Crystal record: BaGeAs2 (I-42d)

This crystal was built from BaGeP2 (I-42d) by replacing P by As.

The geometry is from r2SCAN (VASP, 520 eV cutoff) under symmetry constraints. Single-point runs followed with the hybrid HSE06 (PySCF). Values from PBEsol (GPAW) and the machine-learned potential MACE-MPA-0 follow a separate relaxation.

Computing times, on virtual CPUs of a shared Intel Xeon server
Method | k-points | One run
r2SCAN (VASP) | 5×5×5 | not given
r2SCAN (GPAW) | 5×5×5 | 95 s on 2 CPUs
PBEsol (GPAW) | 5×5×5 | 36 s on 2 CPUs
r2SCAN+D3(BJ) (GPAW) | 5×5×5 | 88 s on 2 CPUs
CAM-B3LYP (VASP) | 3×3×3 | not given
HSE06 (PySCF) | 3×3×3 | not given
MACE-MPA-0 | n/a | under 1 s on 1 CPU
One run is the wall time to compute the 8-atom cell from scratch, at fixed geometry with those k-points, plus any analysis of its bands, orbitals and charges, which differs between methods.

Property | Method and value
Band gap (eV) | r2SCAN gives 0.35, HSE06 gives 0.55, PBEsol gives 0.00
Formation energy (eV/atom) | r2SCAN gives −0.722, PBEsol gives −0.565, MACE-MPA-0 gives −0.569
Volume per atom (Å³) | r2SCAN gives 28.50, PBEsol gives 27.68, MACE-MPA-0 gives 28.91
Bulk modulus (GPa) | r2SCAN gives 44, PBEsol gives 43, MACE-MPA-0 gives 41
Harmonic-mean electron mass (m_e) | r2SCAN gives 0.334
Harmonic-mean hole mass (m_e) | r2SCAN gives 0.27
Shear modulus (GPa) | r2SCAN gives 20, PBEsol gives 18, MACE-MPA-0 gives 14
Debye temperature from elasticity (K) | r2SCAN gives 213, PBEsol gives 202, MACE-MPA-0 gives 180

In r2SCAN the gap is indirect; the valence edge is mainly As p; the conduction edge is mainly Ge s and As p. CAM-B3LYP typically makes a semiconductor's gap 2.5 eV too wide. The hybrid CAM-B3LYP in the program VASP disagrees on the band gap, giving 2.91 eV.

At 0 K, PBEsol finds no imaginary vibration at the zone centre.

{"space_group": "I-42d (No. 122)", "abc_angstrom": [7.476, 7.476, 8.157], "angles": [90, 90, 90], "sites": [["As", "8d", 0.3413, 0.25, 0.125], ["Ge", "4b", 0, 0, 0.5], ["Ba", "4a", 0, 0, 0]]}

Ge has 4 As at 2.44 Å.